Tetragonal NbCu8 from first principles

NbCu8 was modelled from NbNi8 (I4/mmm) by replacing Ni by Cu.

How was it computed?
PBEsol: plane-wave DFT (VASP), gave the structure
PET-OMat-S: machine-learned potential, relaxed for itself
r2SCAN: meta-GGA DFT (VASP), at the PBEsol geometry

Computing times, on virtual CPUs of a shared AMD EPYC server
Method | k-points | One run
PBEsol (VASP) | 10×10×10 | 2.7 min on 6 CPUs
MGGAC (VASP) | 10×10×10 | 5.8 min on 8 CPUs
r2SCAN (VASP) | 10×10×10 | 5.8 min on 8 CPUs
PET-OMat-S | n/a | under 1 s on 1 CPU
One run is the wall time to compute the 9-atom cell from scratch, at fixed geometry with those k-points, plus any analysis of its bands, orbitals and charges, which differs between methods.

Optical values are for the mean permittivity over polarisations, from direct transitions, broadened by 0.1 eV or more, and lack excitons, local fields and phonons. They have a k-mesh of their own (14×14×14), which can leave them a few per cent off. Free electrons have Gaussian fillings of 0.2 eV here, and an assumed damping of 0.1 eV. In tests on known metals, the reflectance of orange or red light was typically 5 points off, but up to 30 in coloured ones such as copper and gold. In tests on known crystals, the index and extinction at 193 nm were typically 0.1 off, and at times 0.6. The density of states is a broadened average over interpolated bands, and can be 20% or more from the value at the Fermi level itself.

Where are the atoms?
The crystal is tetragonal, I4/mmm (No. 139), with a = 7.808 Å, c = 3.601 Å. Its sites are Cu 8h (0.329, 0.329, 0), 8i (0, 0.337, 0); Nb 2a (0, 0, 0).

What does the calculation predict?
Formation energy (eV/atom): PBEsol gives 0.129, PET-OMat-S gives 0.121
Volume per atom (Å³): PBEsol gives 12.20, PET-OMat-S gives 12.73
Reflectance at 589 nm (%): PBEsol gives 48.3, r2SCAN gives 48.0
Refractive index at 589 nm: PBEsol gives 3.39, r2SCAN gives 2.96
Extinction coefficient at 193 nm: PBEsol gives 1.85, r2SCAN gives 2.05
Bulk modulus (GPa): PET-OMat-S gives 142
Density of states at E_F (states/eV per atom): PBEsol gives 0.65, r2SCAN gives 0.60

It has no band gap in PBEsol, and the states at the Fermi level are mainly Cu d and Nb d.

What is known of its stability?
At 0 K, PET-OMat-S finds no imaginary vibration in a supercell of 72 atoms. In PBEsol it is unstable against its elements.